Computed properties of Co3Ni2Cu (P4mm)

The starting structure is that of Ni (Fm-3m), with 1/2 of the Ni replaced by Co and 1/6 of the Ni replaced by Cu in one ordered arrangement.

Structure relaxed by PBEsol in the program VASP. Also run on that structure: r2SCAN (Quantum ESPRESSO). Relaxed separately: the machine-learned potential PET-OMat-S and BEEF-vdW (VASP).

Computing times, on virtual CPUs of a shared Intel Xeon server
Method | k-points | One run
PBEsol (VASP) | 16×16×4 | not given
BEEF-vdW (VASP) | 16×16×4 | not given
r2SCAN (Quantum ESPRESSO) | 16×16×4 | 38 min on 16 CPUs
PET-OMat-S | n/a | under 1 s on 1 CPU
PBEsol+DMFT (w2dynamics) | 20×20×4 | not given
One run is the wall time to compute the 6-atom cell from scratch, at fixed geometry with those k-points, plus any analysis of its bands, orbitals and charges, which differs between methods. DMFT's k-points and times are for primitive cells, which can have fewer atoms, and one run covers its bands and all the iterations of its loop.

BEEF-vdW is a GGA with nonlocal correlation for dispersion forces, fitted with surface chemistry in mind. The density of states is a broadened average over interpolated bands, and can be 20% or more from the value at the Fermi level itself. Bulk Co3Ni2Cu was computed with parallel spins. At its relaxed geometry under PBEsol, one antiparallel start ends about 145 meV per magnetic atom higher, and no other order was tried.

Property | PBEsol | PET-OMat-S | r2SCAN | BEEF-vdW
Formation energy (eV/atom) | 0.055 | 0.052 | n/a | 0.057
Spin moment per atom (μB) | 0.98 | n/a | 1.14 | 1.03
Volume per atom (Å³) | 10.53 | 10.99 | n/a | 11.24
Bulk modulus (GPa) | n/a | 180 | n/a | n/a
Density of states at E_F (states/eV per atom) | 1.03 | n/a | 0.76 | 1.07

It has no band gap in PBEsol, and the states at the Fermi level are mainly Co d and Ni d. Dynamical mean-field theory (PBEsol+DMFT in w2dynamics; U = 7.3 eV and J = 0.88 eV on Co d; U = 8.5 eV and J = 0.93 eV on Ni d) describes the paramagnet at 600 K. Such results depend on U and J. The paramagnet is a metal whose quasiparticles are damped, so its mass enhancement is rough. It has a mass enhancement of 2.4 and unscreened d moments of up to 1.1 μB.

At 0 K, PET-OMat-S finds no imaginary vibration at the zone centre. In PBEsol it is unstable against its elements.

The crystal is tetragonal, P4mm (No. 99), with a = 2.450 Å, c = 10.523 Å. Its sites are Co 1b (1/2, 1/2, 0.1602), 1b (1/2, 1/2, 0.5079), 1a (0, 0, 0.6670); Ni 1a (0, 0, 0.9995), 1b (1/2, 1/2, 0.8315); Cu 1a (0, 0, 0.3340).